Orthorhombic HfSc5FeSb2 from first principles

HfSc5FeSb2 was derived from Sc6FeSb2 (P-62m) by replacing 16.7% of the Sc by Hf in an ordered pattern.

Method
We optimised the atoms and lattice with plane-wave PBEsol in Quantum ESPRESSO, keeping the symmetry. For comparison we relaxed it with the machine-learned potential MACE-MPA-0 and SCAN (VASP).

Computing times, on virtual CPUs of a shared server
Method | k-points | One run
PBEsol (Quantum ESPRESSO) | 5×5×8 | 2.8 min on 8 CPUs
SCAN (VASP) | 5×5×8 | not given
MACE-MPA-0 | n/a | under 1 s on 1 CPU
One run is the wall time to compute the 9-atom cell from scratch, at fixed geometry with those k-points, plus any analysis of its bands, orbitals and charges, which differs between methods.

The density of states is a broadened average over interpolated bands, and can be 20% or more from the value at the Fermi level itself. The properties listed below are for a state with no moment on Fe.

Structure
The crystal is orthorhombic (Amm2). Its primitive cell in JSON:
{"lattice_angstrom": [[3.7907, -6.5656, 0.0], [3.7608, 6.5484, 0.0], [0.0, 0.0, 3.7729]], "species": ["Hf", "Sc", "Sc", "Sc", "Sc", "Sc", "Fe", "Sb", "Sb"], "fractional": [[0.6232, 0.0, 0.5], [0.394, 0.3927, 0.5], [0.0013, 0.6073, 0.5], [0.2307, 0.0, 0.0], [0.7652, 0.7624, 0.0], [0.0029, 0.2376, 0.0], [0.9808, 0.0, 0.5], [0.3369, 0.6719, 0.0], [0.665, 0.3281, 0.0]]}

Properties
Method | Formation energy (eV/atom) | Volume per atom (Å³) | Bulk modulus (GPa) | Density of states within 0.4 eV of E_F (states/eV per atom)
PBEsol | −0.566 | 20.76 | n/a | 0.98
MACE-MPA-0 | −0.528 | 21.70 | 77 | n/a
SCAN | −0.528 | 21.26 | n/a | 0.91

It has no band gap in PBEsol, and the states at the Fermi level are mainly Sc d.

Stability
At 0 K, MACE-MPA-0 finds it unstable, with imaginary vibration in a supercell of 18 atoms (down to 28i cm⁻¹). Its PBEsol energy of mixing from Sc6FeSb2 and Hf6FeSb2 in the P-62m structure is +33 meV/atom.